Relaxed structures: Hf2NbC3

A uniaxial stress strained Hf2NbC3 along [0001]. Positive strain is tensile. Indices refer to the conventional cell of the ordered crystal (P-3m1). On the cubic axes of the simpler crystal in which Nb and Hf aren't told apart, [0001] is of the type <111>. The atoms and the rest of the lattice relaxed, so that the only stress is the imposed one.

Hf2NbC3 (P-3m1), relaxed in LDA (VASP):
{"group": "P-3m1", "cell": {"a": 3.205, "c": 7.853}, "sites": [["C", "1b", 0, 0, 0.5], ["C", "2d", "1/3", "2/3", 0.838], ["Hf", "2d", "1/3", "2/3", 0.3312], ["Nb", "1a", 0, 0, 0]]}

Hf2NbC3 (P-3m1), relaxed in r2SCAN+SOC (our DFT code):
{"group": "P-3m1", "cell": {"a": 3.238, "c": 7.94}, "sites": [["C", "1b", 0, 0, 0.5], ["C", "2d", "1/3", "2/3", 0.8392], ["Hf", "2d", "1/3", "2/3", 0.3312], ["Nb", "1a", 0, 0, 0]]}

Hf2NbC3 (P-3m1), relaxed in MS-B86bl (VASP):
{"group": "P-3m1", "cell": {"a": 3.234, "c": 7.928}, "sites": [["C", "1b", 0, 0, 0.5], ["C", "2d", "1/3", "2/3", 0.8392], ["Hf", "2d", "1/3", "2/3", 0.3311], ["Nb", "1a", 0, 0, 0]]}

Hf2NbC3 (P-3m1), -0.8% uniaxial strain along [0001], relaxed in r2SCAN (our DFT code):
{"group": "P-3m1", "cell": {"a": 3.245, "c": 7.881}, "sites": [["C", "1b", 0, 0, 0.5], ["C", "2d", "1/3", "2/3", 0.8393], ["Hf", "2d", "1/3", "2/3", 0.3311], ["Nb", "1a", 0, 0, 0]]}

Hf2NbC3 (P-3m1), -0.8% uniaxial strain along [0001], relaxed in PBEsol (our DFT code):
{"group": "P-3m1", "cell": {"a": 3.223, "c": 7.822}, "sites": [["C", "1b", 0, 0, 0.5], ["C", "2d", "1/3", "2/3", 0.8397], ["Hf", "2d", "1/3", "2/3", 0.331], ["Nb", "1a", 0, 0, 0]]}

Hf2NbC3 (P-3m1), -0.8% uniaxial strain along [0001], relaxed in r2SCAN+SOC (our DFT code):
{"group": "P-3m1", "cell": {"a": 3.244, "c": 7.876}, "sites": [["C", "1b", 0, 0, 0.5], ["C", "2d", "1/3", "2/3", 0.8392], ["Hf", "2d", "1/3", "2/3", 0.3312], ["Nb", "1a", 0, 0, 0]]}

Hf2NbC3 (P-3m1), -0.8% uniaxial strain along [0001], relaxed in MS-B86bl (VASP):
{"group": "P-3m1", "cell": {"a": 3.24, "c": 7.864}, "sites": [["C", "1b", 0, 0, 0.5], ["C", "2d", "1/3", "2/3", 0.8392], ["Hf", "2d", "1/3", "2/3", 0.3311], ["Nb", "1a", 0, 0, 0]]}

Hf2NbC3 (P-3m1), -0.8% uniaxial strain along [0001], relaxed in HSE06 (our DFT code):
{"group": "P-3m1", "cell": {"a": 3.237, "c": 7.863}, "sites": [["C", "1b", 0, 0, 0.5], ["C", "2d", "1/3", "2/3", 0.8407], ["Hf", "2d", "1/3", "2/3", 0.3308], ["Nb", "1a", 0, 0, 0]]}

Hf2NbC3 (P-3m1), +0.8% uniaxial strain along [0001], relaxed in r2SCAN (our DFT code):
{"group": "P-3m1", "cell": {"a": 3.235, "c": 8.008}, "sites": [["C", "1b", 0, 0, 0.5], ["C", "2d", "1/3", "2/3", 0.8394], ["Hf", "2d", "1/3", "2/3", 0.3312], ["Nb", "1a", 0, 0, 0]]}

Hf2NbC3 (P-3m1), +0.8% uniaxial strain along [0001], relaxed in PBEsol (our DFT code):
{"group": "P-3m1", "cell": {"a": 3.212, "c": 7.948}, "sites": [["C", "1b", 0, 0, 0.5], ["C", "2d", "1/3", "2/3", 0.8398], ["Hf", "2d", "1/3", "2/3", 0.331], ["Nb", "1a", 0, 0, 0]]}

Hf2NbC3 (P-3m1), +0.8% uniaxial strain along [0001], relaxed in r2SCAN+SOC (our DFT code):
{"group": "P-3m1", "cell": {"a": 3.233, "c": 8.003}, "sites": [["C", "1b", 0, 0, 0.5], ["C", "2d", "1/3", "2/3", 0.8392], ["Hf", "2d", "1/3", "2/3", 0.3312], ["Nb", "1a", 0, 0, 0]]}

Hf2NbC3 (P-3m1), +0.8% uniaxial strain along [0001], relaxed in MS-B86bl (VASP):
{"group": "P-3m1", "cell": {"a": 3.229, "c": 7.991}, "sites": [["C", "1b", 0, 0, 0.5], ["C", "2d", "1/3", "2/3", 0.8392], ["Hf", "2d", "1/3", "2/3", 0.3311], ["Nb", "1a", 0, 0, 0]]}

Hf2NbC3 (P-3m1), +0.8% uniaxial strain along [0001], relaxed in HSE06 (our DFT code):
{"group": "P-3m1", "cell": {"a": 3.227, "c": 7.99}, "sites": [["C", "1b", 0, 0, 0.5], ["C", "2d", "1/3", "2/3", 0.8407], ["Hf", "2d", "1/3", "2/3", 0.3309], ["Nb", "1a", 0, 0, 0]]}

Hf2NbC3 (P-3m1), +1.6% uniaxial strain along [0001], relaxed in r2SCAN (our DFT code):
{"group": "P-3m1", "cell": {"a": 3.23, "c": 8.071}, "sites": [["C", "1b", 0, 0, 0.5], ["C", "2d", "1/3", "2/3", 0.8394], ["Hf", "2d", "1/3", "2/3", 0.3312], ["Nb", "1a", 0, 0, 0]]}

Hf2NbC3 (P-3m1), +1.6% uniaxial strain along [0001], relaxed in PBEsol (our DFT code):
{"group": "P-3m1", "cell": {"a": 3.206, "c": 8.011}, "sites": [["C", "1b", 0, 0, 0.5], ["C", "2d", "1/3", "2/3", 0.8398], ["Hf", "2d", "1/3", "2/3", 0.331], ["Nb", "1a", 0, 0, 0]]}

Hf2NbC3 (P-3m1), +1.6% uniaxial strain along [0001], relaxed in LDA (VASP):
{"group": "P-3m1", "cell": {"a": 3.193, "c": 7.978}, "sites": [["C", "1b", 0, 0, 0.5], ["C", "2d", "1/3", "2/3", 0.8381], ["Hf", "2d", "1/3", "2/3", 0.3313], ["Nb", "1a", 0, 0, 0]]}

Hf2NbC3 (P-3m1), +1.6% uniaxial strain along [0001], relaxed in r2SCAN+SOC (our DFT code):
{"group": "P-3m1", "cell": {"a": 3.228, "c": 8.067}, "sites": [["C", "1b", 0, 0, 0.5], ["C", "2d", "1/3", "2/3", 0.8392], ["Hf", "2d", "1/3", "2/3", 0.3313], ["Nb", "1a", 0, 0, 0]]}

Hf2NbC3 (P-3m1), +1.6% uniaxial strain along [0001], relaxed in MS-B86bl (VASP):
{"group": "P-3m1", "cell": {"a": 3.223, "c": 8.055}, "sites": [["C", "1b", 0, 0, 0.5], ["C", "2d", "1/3", "2/3", 0.8393], ["Hf", "2d", "1/3", "2/3", 0.3311], ["Nb", "1a", 0, 0, 0]]}

Hf2NbC3 (P-3m1), +1.6% uniaxial strain along [0001], relaxed in HSE06 (our DFT code):
{"group": "P-3m1", "cell": {"a": 3.222, "c": 8.054}, "sites": [["C", "1b", 0, 0, 0.5], ["C", "2d", "1/3", "2/3", 0.8407], ["Hf", "2d", "1/3", "2/3", 0.3309], ["Nb", "1a", 0, 0, 0]]}

Hf2NbC3 (P-3m1), +1.6% uniaxial strain along [0001], other dimensions held, relaxed in r2SCAN (our DFT code):
{"group": "P-3m1", "cell": {"a": 3.24, "c": 8.071}, "sites": [["C", "1b", 0, 0, 0.5], ["C", "2d", "1/3", "2/3", 0.8394], ["Hf", "2d", "1/3", "2/3", 0.3312], ["Nb", "1a", 0, 0, 0]]}

Hf2NbC3 (P-3m1), +1.6% uniaxial strain along [0001], other dimensions held, relaxed in PBEsol (our DFT code):
{"group": "P-3m1", "cell": {"a": 3.218, "c": 8.011}, "sites": [["C", "1b", 0, 0, 0.5], ["C", "2d", "1/3", "2/3", 0.8398], ["Hf", "2d", "1/3", "2/3", 0.331], ["Nb", "1a", 0, 0, 0]]}

Hf2NbC3 (P-3m1), +1.6% uniaxial strain along [0001], other dimensions held, relaxed in r2SCAN+SOC (our DFT code):
{"group": "P-3m1", "cell": {"a": 3.238, "c": 8.067}, "sites": [["C", "1b", 0, 0, 0.5], ["C", "2d", "1/3", "2/3", 0.8392], ["Hf", "2d", "1/3", "2/3", 0.3312], ["Nb", "1a", 0, 0, 0]]}

Hf2NbC3 (P-3m1), +1.6% uniaxial strain along [0001], other dimensions held, relaxed in MS-B86bl (VASP):
{"group": "P-3m1", "cell": {"a": 3.234, "c": 8.055}, "sites": [["C", "1b", 0, 0, 0.5], ["C", "2d", "1/3", "2/3", 0.8393], ["Hf", "2d", "1/3", "2/3", 0.3311], ["Nb", "1a", 0, 0, 0]]}

Hf2NbC3 (P-3m1), +1.6% uniaxial strain along [0001], other dimensions held, relaxed in HSE06 (our DFT code):
{"group": "P-3m1", "cell": {"a": 3.232, "c": 8.054}, "sites": [["C", "1b", 0, 0, 0.5], ["C", "2d", "1/3", "2/3", 0.8407], ["Hf", "2d", "1/3", "2/3", 0.3309], ["Nb", "1a", 0, 0, 0]]}
